Relaxed structures: Zr3W2Si3

Shear strain was applied to Zr3W2Si3 between [11-20] and [1-100]. The strain is the decrease of the right angle between them, in hundredths of a radian. Indices refer to the conventional cell of the ordered crystal (P63/mcm). Only the atoms relaxed in the strained cells.

Zr3W2Si3 (P63/mcm), +1.8% shear strain between [11-20] and [1-100], relaxed in PBEsol (VASP):
{"group": "P2_1/m", "cell": {"a": 7.612, "b": 5.233, "c": 7.672, "beta": 119.22}, "sites": [["Si", "2e", 0.0001, 0.25, 0.6012], ["Si", "2e", 0.3976, 0.25, 0.3975], ["Si", "2e", 0.4003, 0.75, 0.9999], ["W", "4f", 0.3333, 0, 0.6671], ["Zr", "2e", 0.0013, 0.75, 0.7499], ["Zr", "2e", 0.2461, 0.25, 0.9993], ["Zr", "2e", 0.2551, 0.75, 0.2544]]}

Zr3W2Si3 (P63/mcm), +3.6% shear strain between [11-20] and [1-100], relaxed in PBEsol (VASP):
{"group": "P2_1/m", "cell": {"a": 7.553, "b": 5.233, "c": 7.673, "beta": 118.44}, "sites": [["Si", "2e", 0.0003, 0.25, 0.6014], ["Si", "2e", 0.3963, 0.25, 0.3963], ["Si", "2e", 0.4015, 0.75, 0.9998], ["W", "4f", 0.3334, 0, 0.6676], ["Zr", "2e", 0.0026, 0.75, 0.7502], ["Zr", "2e", 0.2417, 0.25, 0.9988], ["Zr", "2e", 0.259, 0.75, 0.2576]]}

Zr3W2Si3 (P63/mcm), +5.4% shear strain between [11-20] and [1-100], relaxed in PBEsol (VASP):
{"group": "P2_1/m", "cell": {"a": 7.493, "b": 5.233, "c": 7.675, "beta": 117.66}, "sites": [["Si", "2e", 0.0005, 0.25, 0.6017], ["Si", "2e", 0.3952, 0.25, 0.3952], ["Si", "2e", 0.4026, 0.75, 0.9995], ["W", "4f", 0.3334, 0, 0.6681], ["Zr", "2e", 0.0038, 0.75, 0.7505], ["Zr", "2e", 0.2375, 0.25, 0.9984], ["Zr", "2e", 0.2624, 0.75, 0.2602]]}
